Triclinic Zn4Sn4SbP7 from first principles

Zn4Sn4SbP7 was built from ZnSnSb2 (I-42d) by replacing 87.5% of the Sb by P in an ordered pattern.

How was it computed?
VASP relaxed the cell in r2SCAN, with PBE PAW potentials (P, Zn, Sn_d, Sb), a 450 eV cutoff, Gaussian smearing of 0.02 eV. That geometry also served for the hybrid PBE0 (VASP).

Computing times, on virtual CPUs of a shared Intel Xeon server
Method | k-points | One run
r2SCAN (VASP) | 4×4×3 | 3.6 min on 12 CPUs
rSCAN (VASP) | 4×4×3 | 7.3 min on 6 CPUs
PBE0 (VASP) | 2×2×2 | 4.6 min on 6 CPUs
One run is the wall time to compute the 16-atom cell from scratch, at fixed geometry with those k-points, plus any analysis of its bands, orbitals and charges, which differs between methods.

The formation energy's elemental references include orthorhombic P.

Where are the atoms?
The crystal is triclinic (P1). Its primitive cell in extended XYZ format, in Å:
16
Lattice="2.865 2.8672 -5.7342 2.865 2.868 5.7346 5.7337 -5.7389 -0.0004" pbc="T T T"
Zn 0.027 0.005 0.004
Zn 5.598 0.137 -0.124
Zn 8.496 -0.138 -2.714
Zn 5.739 2.863 2.838
Sn 2.955 2.79 -0.055
Sn 2.879 -2.865 0.015
Sn 2.895 0.02 2.832
Sn 5.809 -2.822 -2.792
P 10.077 -1.354 -1.424
P 4.274 -1.306 -1.447
P 4.438 1.444 1.432
P 7.296 -1.443 -4.292
P 4.204 1.438 -4.299
P 1.477 1.29 -1.444
P 7.141 1.354 -1.425
Sb 6.942 -1.441 1.427

What is known of its stability?
At 0 K, the machine-learned potential MACE-MPA-0+D3(BJ) finds no imaginary vibration at the zone centre. Its r2SCAN energy of mixing from ZnSnSb2 and ZnSnP2 in the I-42d structure is +25 meV/atom.

What does the calculation predict?
Method | Band gap (eV) | Formation energy (eV/atom) | Volume per atom (Å³) | Harmonic-mean electron mass (m_e)
r2SCAN | 0.72 | −0.223 | 23.57 | 0.091
PBE0 | 1.86 | n/a | n/a | n/a

In r2SCAN the gap is direct in this ordered cell; the valence edge is mainly P p and Sb p; the conduction edge is mainly P s and Sn s. Local-orbital rev-vdW-DF2 in the program CP2K has no result, as its relaxation didn't settle in 14 steps.